Relaxed structures: Ta4GeSi

Films of Ta4GeSi with (101) faces were cut to different thicknesses. Each has the bulk's composition, and bare surfaces. The in-plane lattice was held at the bulk's, and all atoms relaxed.

Ta4GeSi (P4/mcc), relaxed in PBEsol:
{"group": "P4/mcc", "cell": {"a": 6.157, "c": 5.116}, "sites": [["Ge", "2a", 0, 0, 0.25], ["Si", "2c", 0.5, 0.5, 0.25], ["Ta", "8m", 0.1678, 0.3435, 0]]}

The (101) surface of Ta4GeSi (P4/mcc), 3.9 Å film, relaxed in r2SCAN:
12
Lattice="6.1906 0 0 0 8.0383 0 0 0 15.7032" pbc="T T F"
Ge 0.052 7.196 6.469
Ta 4.086 0.658 6.715
Si 3.158 3.164 6.675
Ta 1.05 4.666 6.79
Ta 0.991 1.595 7.391
Ta 4.056 5.539 7.487
Ta 2.135 7.255 8.216
Ta 5.2 3.161 8.312
Ta 5.141 0.089 8.913
Si 3.033 1.591 9.028
Ta 2.105 4.098 8.988
Ge 6.138 5.598 9.234

The (101) surface of Ta4GeSi (P4/mcc), 3.9 Å film, relaxed in PBEsol:
12
Lattice="6.1567 0 0 0 8.0046 0 0 0 15.7032" pbc="T T F"
Ge 0.062 7.146 6.496
Ta 4.048 0.637 6.726
Si 3.142 3.137 6.672
Ta 1.022 4.62 6.789
Ta 0.982 1.577 7.387
Ta 4.025 5.512 7.468
Ta 2.132 7.228 8.236
Ta 5.175 3.159 8.316
Ta 5.135 0.116 8.915
Si 3.015 1.599 9.031
Ta 2.108 4.099 8.977
Ge 6.095 5.594 9.207

The (101) surface of Ta4GeSi (P4/mcc), 5.9 Å film, relaxed in r2SCAN:
18
Lattice="6.1906 0 0 0 8.0383 0 0 0 17.6705" pbc="T T F"
Ge 0.006 7.149 6.54
Si 3.114 3.107 6.742
Ta 4.115 0.665 6.783
Ta 1.123 4.657 6.762
Ta 0.98 1.619 7.325
Ta 3.981 5.561 7.348
Ta 5.182 3.097 8.431
Ta 2.126 7.173 8.422
Si 3.048 1.557 8.835
Ge 6.142 5.576 8.835
Ta 5.182 0.017 9.24
Ta 2.126 3.979 9.248
Ta 0.98 1.496 10.346
Ta 3.981 5.591 10.323
Si 3.114 0.007 10.928
Ta 4.115 2.449 10.888
Ta 1.123 6.495 10.909
Ge 0.006 4.004 11.131

The (101) surface of Ta4GeSi (P4/mcc), 5.9 Å film, relaxed in PBEsol:
18
Lattice="6.1567 0 0 0 8.0046 0 0 0 17.6705" pbc="T T F"
Ge 0.028 7.123 6.56
Si 3.128 3.088 6.748
Ta 4.027 0.589 6.775
Ta 1.084 4.588 6.758
Ta 0.985 1.605 7.329
Ta 3.971 5.544 7.352
Ta 5.166 3.098 8.472
Ta 2.11 7.155 8.453
Si 3.047 1.551 8.835
Ge 6.121 5.553 8.835
Ta 5.166 0.003 9.198
Ta 2.11 3.95 9.218
Ta 0.985 1.496 10.342
Ta 3.971 5.562 10.318
Si 3.128 0.013 10.922
Ta 4.027 2.512 10.896
Ta 1.084 6.518 10.912
Ge 0.028 3.983 11.11

The (101) surface of Ta4GeSi (P4/mcc), 7.9 Å film, relaxed in r2SCAN:
24
Lattice="6.1906 0 0 0 8.0383 0 0 0 19.6378" pbc="T T F"
Ge 0.018 7.16 6.493
Si 3.139 3.102 6.683
Ta 4.11 0.646 6.785
Ta 1.125 4.659 6.76
Ta 1.009 1.588 7.294
Ta 4.01 5.544 7.316
Ta 5.167 3.063 8.419
Ta 2.093 7.166 8.416
Si 3.059 1.564 8.896
Ge 6.157 5.598 8.858
Ta 2.156 3.972 9.136
Ta 5.184 8.033 9.133
Ta 1.007 1.478 10.505
Ta 4.034 5.539 10.502
Si 3.131 7.947 10.742
Ge 0.034 3.913 10.78
Ta 4.097 2.345 11.222
Ta 1.024 6.448 11.219
Ta 2.18 3.967 12.322
Ta 5.182 7.923 12.344
Ta 2.081 0.826 12.852
Ta 5.065 4.852 12.878
Si 3.051 6.409 12.954
Ge 6.172 2.351 13.145

The (101) surface of Ta4GeSi (P4/mcc), 7.9 Å film, relaxed in PBEsol:
24
Lattice="6.1567 0 0 0 8.0046 0 0 0 19.6378" pbc="T T F"
Ge 0.031 7.132 6.516
Si 3.13 3.092 6.692
Ta 4.088 0.641 6.797
Ta 1.118 4.639 6.771
Ta 0.997 1.586 7.313
Ta 3.985 5.53 7.327
Ta 5.141 3.06 8.432
Ta 2.084 7.137 8.43
Si 3.043 1.561 8.897
Ge 6.12 5.58 8.859
Ta 2.141 3.957 9.143
Ta 5.157 8.002 9.142
Ta 0.999 1.469 10.496
Ta 4.016 5.515 10.495
Si 3.113 7.91 10.741
Ge 0.037 3.891 10.778
Ta 4.073 2.334 11.208
Ta 1.016 6.412 11.206
Ta 2.172 3.942 12.311
Ta 5.16 7.885 12.325
Ta 2.069 0.826 12.841
Ta 5.039 4.832 12.866
Si 3.027 6.379 12.946
Ge 6.125 2.339 13.121
